Ag3Zn3Sn2 (Pmm2)

The starting structure is that of Ag3Sn (Pmmn), with half of the Ag replaced by Zn in one ordered arrangement.

How was it computed?
Structure relaxed by PBE in the program VASP. Relaxed separately: the machine-learned potential PET-MAD-S 1.6.

Computing times, on virtual CPUs of a shared server
Method | k-points | One run
PBE (VASP) | 8×6×6 | 5 min on 1 CPU
PET-MAD-S 1.6 | n/a | under 1 s on 1 CPU
One run is the wall time to compute the 8-atom cell from scratch, at fixed geometry with those k-points, plus any analysis of its bands, orbitals and charges, which differs between methods.

The density of states is a broadened average over interpolated bands, and can be 20% or more from the value at the Fermi level itself. The k-mesh alone can make changes of about 3% in the density of states, so its trend here is hardly resolved.

What does the calculation predict?
Property | Method and value
Formation energy (eV/atom) | PBE gives 0.054, PET-MAD-S 1.6 gives 0.096
Volume per atom (Å³) | PBE gives 19.49, PET-MAD-S 1.6 gives 18.42
Density of states at E_F (states/eV per atom) | PBE gives 0.34

It has no band gap in PBE. With 11×8×8 k-points in place of 8×6×6, PBE gives a density of states at E_F of 0.31 states/eV per atom.

What is known of its stability?
At 0 K, PET-MAD-S 1.6 finds almost no stiffness against one strain. In PBE it is unstable against its elements.

Where are the atoms?
{"space_group": "Pmm2 (No. 25)", "abc_angstrom": [4.495, 5.963, 5.817], "angles": [90, 90, 90], "sites": [["Zn", "1c", 0.5, 0, 0.7332], ["Zn", "2g", 0, 0.2508, 0.857], ["Ag", "1b", 0, 0.5, 0.2778], ["Ag", "2h", 0.5, 0.2432, 0.1343], ["Sn", "1a", 0, 0, 0.3829], ["Sn", "1d", 0.5, 0.5, 0.6234]]}